Relaxed structures: Au2CdInSn

In Au2CdInSn, every Cd atom was replaced by Mg, Ag or Hg. Each began in the structure of Au2CdInSn, and the atoms and the lattice relaxed within its symmetry.

Au2CdInSn (P-6m2), relaxed in PBEsol (ABINIT):
{"group": "P-6m2", "cell": {"a": 4.408, "c": 13.377}, "sites": [["Au", "2h", "1/3", "2/3", 0.1025], ["Au", "2i", "2/3", "1/3", 0.3953], ["Cd", "2i", "2/3", "1/3", 0.1805], ["In", "1a", 0, 0, 0], ["In", "1b", 0, 0, 0.5], ["Sn", "2h", "1/3", "2/3", 0.3119]]}
